Hexagonal WMo3Co4 from first principles

WMo3Co4 was built from WMo3Ru4 (P-6m2; itself made from MoRu by substitution) by replacing Ru by Co.

We optimised the atoms and lattice with plane-wave PBE in VASP, keeping the symmetry. For comparison we relaxed it with the machine-learned potential MACE-MPA-0.

Computing times, on virtual CPUs of a shared server
Method | k-points | One run
PBE (VASP) | 15×15×2 | 3.1 min on 4 CPUs
MACE-MPA-0 | n/a | under 1 s on 1 CPU
One run is the wall time to compute the 8-atom cell from scratch, at fixed geometry with those k-points, plus any analysis of its bands, orbitals and charges, which differs between methods.

The density of states is a broadened average over interpolated bands, and can be 20% or more from the value at the Fermi level itself. The spins were started parallel, and another order may lie lower.

data_WMo3Co4
_symmetry_space_group_name_H-M 'P-6m2'
_symmetry_Int_Tables_number 187
_cell_length_a 2.702
_cell_length_b 2.702
_cell_length_c 16.836
_cell_angle_alpha 90
_cell_angle_beta 90
_cell_angle_gamma 120
loop_
_atom_site_label
_atom_site_fract_x
_atom_site_fract_y
_atom_site_fract_z
Mo1 0.6667 0.3333 0.2502
Mo2 0.6667 0.3333 0.5
Co1 0.3333 0.6667 0.1253
Co2 0.3333 0.6667 0.3751
W1 0.6667 0.3333 0

Formation energy (eV/atom): PBE gives 0.207, MACE-MPA-0 gives 0.226
Spin moment per atom (μB): PBE gives 0.24
Volume per atom (Å³): PBE gives 13.30, MACE-MPA-0 gives 13.17
Bulk modulus (GPa): MACE-MPA-0 gives 244
Density of states at E_F (states/eV per atom): PBE gives 1.07

It has no band gap in PBE, and the states at the Fermi level are mainly Co d and Mo d.

At 0 K, MACE-MPA-0 finds no imaginary vibration at the zone centre. In PBE it is unstable against its elements.